Relaxed structures: ZnSnN2

In ZnSnN2, every Zn atom was replaced by Mg or Cd. Each began in the structure of ZnSnN2, and the atoms and the lattice relaxed within its symmetry.

CdSnN2 (P3m1), held on the lattice of ZnSnN2, relaxed in PBE (VASP):
{"group": "P3m1", "cell": {"a": 3.424, "c": 5.544}, "sites": [["Cd", "1c", "2/3", "1/3", 0.9972], ["N", "1a", 0, 0, 0.8624], ["N", "1c", "2/3", "1/3", 0.3895], ["Sn", "1a", 0, 0, 0.5108]]}
